Relaxed structures: GaAlSb2

In GaAlSb2, one Sb atom in 16 was replaced by Se or Bi. All runs used one cell of 32 atoms, in which the atoms and the lattice relaxed.

Se substituting for Sb in GaAlSb2 (P-4m2), 1 in 16, relaxed in PBEsol (GPAW):
{"group": "Fmm2", "cell": {"a": 17.29, "b": 17.326, "c": 12.28}, "sites": [["Al", "8d", 0.1193, 0, 0.8719], ["Al", "8d", 0.1263, 0, 0.3742], ["Al", "16e", 0.1256, 0.2496, 0.3762], ["Ga", "8c", 0, 0.1258, 0.1257], ["Ga", "8c", 0, 0.1259, 0.6258], ["Ga", "16e", 0.2488, 0.1242, 0.1244], ["Sb", "4a", 0, 0, 0.2498], ["Sb", "8b", 0.25, 0.25, 0.249], ["Sb", "8c", 0, 0.2496, 0.7531], ["Sb", "8d", 0.247, 0, 0.7502], ["Sb", "16e", 0.1233, 0.1243, 0.9982], ["Sb", "16e", 0.1257, 0.1237, 0.501], ["Se", "4a", 0, 0, 0.7511]]}

Bi substituting for Sb in GaAlSb2 (P-4m2), 1 in 16, relaxed in PBEsol (GPAW):
{"group": "Fmm2", "cell": {"a": 17.377, "b": 17.378, "c": 12.283}, "sites": [["Al", "8d", 0.1247, 0, 0.3749], ["Al", "8d", 0.1279, 0, 0.8777], ["Al", "16e", 0.1251, 0.2498, 0.8746], ["Bi", "4a", 0, 0, 0.75], ["Ga", "8c", 0, 0.1245, 0.1251], ["Ga", "8c", 0, 0.1274, 0.6225], ["Ga", "16e", 0.2498, 0.1253, 0.6254], ["Sb", "4a", 0, 0, 0.2496], ["Sb", "8b", 0.25, 0.25, 0.2496], ["Sb", "8c", 0, 0.2493, 0.2494], ["Sb", "8d", 0.2492, 0, 0.2491], ["Sb", "16e", 0.1253, 0.1255, 0.0013], ["Sb", "16e", 0.1254, 0.1254, 0.4997]]}
